Relaxed structures: H4MgZnO4

A uniaxial stress strained H4MgZnO4 along [010]. Positive strain is tensile. Indices refer to the conventional cell of the ordered crystal (C2/m). On the hexagonal axes of the simpler crystal in which Mg and Zn aren't told apart, [010] is of the type <11-20>. The atoms and the rest of the lattice relaxed, so that the only stress is the imposed one.

H4MgZnO4 (C2/m), -0.75% uniaxial strain along [010], relaxed in PBE+D3(BJ):
{"group": "C2/m", "cell": {"a": 10.706, "b": 3.161, "c": 5.535, "beta": 120.95}, "sites": [["H", "4i", 0.2183, 0, 0.5613], ["H", "4i", 0.2201, 0.5, 0.0458], ["Mg", "2a", 0, 0, 0], ["O", "4i", 0.1129, 0, 0.4407], ["O", "4i", 0.1148, 0.5, 0.9547], ["Zn", "2d", 0, 0.5, 0.5]]}

H4MgZnO4 (C2/m), +0.75% uniaxial strain along [010], relaxed in PBE+D3(BJ):
{"group": "C2/m", "cell": {"a": 10.672, "b": 3.209, "c": 5.505, "beta": 120.85}, "sites": [["H", "4i", 0.2185, 0, 0.5604], ["H", "4i", 0.2199, 0.5, 0.0438], ["Mg", "2a", 0, 0, 0], ["O", "4i", 0.1128, 0, 0.4413], ["O", "4i", 0.1145, 0.5, 0.9544], ["Zn", "2d", 0, 0.5, 0.5]]}

H4MgZnO4 (C2/m), +1.5% uniaxial strain along [010], relaxed in PBE+D3(BJ):
{"group": "C2/m", "cell": {"a": 10.656, "b": 3.233, "c": 5.489, "beta": 120.8}, "sites": [["H", "4i", 0.2186, 0, 0.5599], ["H", "4i", 0.2197, 0.5, 0.0428], ["Mg", "2a", 0, 0, 0], ["O", "4i", 0.1127, 0, 0.4416], ["O", "4i", 0.1143, 0.5, 0.9543], ["Zn", "2d", 0, 0.5, 0.5]]}

H4MgZnO4 (C2/m), +1.5% uniaxial strain along [010], other dimensions held, relaxed in PBE+D3(BJ):
{"group": "C2/m", "cell": {"a": 10.688, "b": 3.233, "c": 5.52, "beta": 120.9}, "sites": [["H", "4i", 0.2179, 0, 0.5595], ["H", "4i", 0.2192, 0.5, 0.0428], ["Mg", "2a", 0, 0, 0], ["O", "4i", 0.1122, 0, 0.4409], ["O", "4i", 0.1139, 0.5, 0.9538], ["Zn", "2d", 0, 0.5, 0.5]]}
